Hf2W2CN3 (Pm)

Hf2W2CN3 was modelled from Nb2W2CN3 (Pm; itself made from WN by substitution) by replacing Nb by Hf.

We optimised the atoms and lattice with plane-wave r2SCAN in our DFT code, keeping the symmetry. For comparison we relaxed it with the machine-learned potential PET-MAD-S 1.6.

Computing times, on virtual CPUs of a shared Intel Xeon (Granite Rapids) server
Method | k-points | One run
r2SCAN (our DFT code) | 7×12×7 | 4.6 min on 2 CPUs
r2SCAN (VASP) | 7×12×7 | not given
PET-MAD-S 1.6 | n/a | under 1 s on 1 CPU
One run is the wall time to compute the 8-atom cell from scratch, at fixed geometry with those k-points, plus any analysis of its bands, orbitals and charges, which differs between methods.

The density of states is a broadened average over interpolated bands, and can be 20% or more from the value at the Fermi level itself. The formation energy's elemental references include diamond-cubic C.

Formation energy (eV/atom): r2SCAN gives −0.879, PET-MAD-S 1.6 gives −0.929
Volume per atom (Å³): r2SCAN gives 11.09, PET-MAD-S 1.6 gives 11.10
Bulk modulus (GPa): PET-MAD-S 1.6 gives 272
Density of states at E_F (states/eV per atom): r2SCAN gives 0.43

It has no band gap in r2SCAN, and the states at the Fermi level are mainly Hf d and W d.

At 0 K, PET-MAD-S 1.6 finds no imaginary vibration in a supercell of 16 atoms.

The crystal is monoclinic (Pm). Its primitive cell in fractional coordinates:
a, b, c = 5.778, 2.959, 5.934 Å; α, β, γ = 90°, 118.99°, 90°
C 0.101 0 0.1683
N 0.3375 0.5 0.6651
N 0.5714 0 0.1727
N 0.824 0.5 0.6603
Hf 0.7444 0.5 0.986
Hf 0.0033 0 0.5067
W 0.2564 0.5 0.0133
W 0.4953 0 0.4943